Relaxed structures: ScOBr

Sheets with different numbers of (001) layers were taken from layered ScOBr, stacked as in the bulk. Each sheet stands free in vacuum, and its atoms and in-plane lattice relaxed.

ScOBr (Pmmn), relaxed in r2SCAN+D3(BJ)-ATM:
{"group": "Pmmn", "origin": 2, "cell": {"a": 3.548, "b": 3.939, "c": 8.725}, "sites": [["Br", "2b", 0.25, 0.75, 0.332], ["O", "2b", 0.25, 0.75, 0.9684], ["Sc", "2a", 0.25, 0.25, 0.8943]]}

A sheet of ScOBr (Pmmn), 1 layer, relaxed in r2SCAN+D3(BJ):
6
Lattice="3.546 0 0 0 3.937 0 0 0 18.856" pbc="T T F"
Br 0 1.969 6.528
Sc 1.773 1.969 8.504
O 1.773 0 9.154
O 0 1.969 9.702
Sc 0 0 10.352
Br 1.773 0 12.328

A sheet of ScOBr (Pmmn), 1 layer, relaxed in rVV10:
6
Lattice="3.5801 0 0 0 3.97 0 0 0 18.856" pbc="T T F"
Br 0 1.985 6.496
Sc 1.79 1.985 8.492
O 1.79 0 9.147
O 0 1.985 9.709
Sc 0 0 10.364
Br 1.79 0 12.36

A sheet of ScOBr (Pmmn), 1 layer, relaxed in r2SCAN+D3(BJ)-ATM:
6
Lattice="3.5476 0 0 0 3.9389 0 0 0 18.856" pbc="T T F"
Br 0 1.969 6.529
Sc 1.774 1.969 8.505
O 1.774 0 9.154
O 0 1.969 9.702
Sc 0 0 10.351
Br 1.774 0 12.327

A sheet of ScOBr (Pmmn), 2 layers, relaxed in rVV10:
12
Lattice="3.5817 0 0 0 3.9712 0 0 0 27.5003" pbc="T T F"
Br 0 1.986 6.499
Sc 1.791 1.986 8.495
O 1.791 0 9.147
O 0 1.986 9.712
Sc 0 0 10.364
Br 1.791 0 12.358
Br 0 1.986 15.142
Sc 1.791 1.986 17.137
O 1.791 0 17.788
O 0 1.986 18.353
Sc 0 0 19.005
Br 1.791 0 21.002

A sheet of ScOBr (Pmmn), 3 layers, relaxed in rVV10:
18
Lattice="3.5823 0 0 0 3.9717 0 0 0 36.1446" pbc="T T F"
Br 0 1.986 6.507
Sc 1.791 1.986 8.503
O 1.791 0 9.156
O 0 1.986 9.72
Sc 0 0 10.372
Br 1.791 0 12.366
Br 0 1.986 15.145
Sc 1.791 1.986 17.139
O 1.791 0 17.789
O 0 1.986 18.356
Sc 0 0 19.006
Br 1.791 0 21
Br 0 1.986 23.779
Sc 1.791 1.986 25.773
O 1.791 0 26.424
O 0 1.986 26.989
Sc 0 0 27.641
Br 1.791 0 29.637
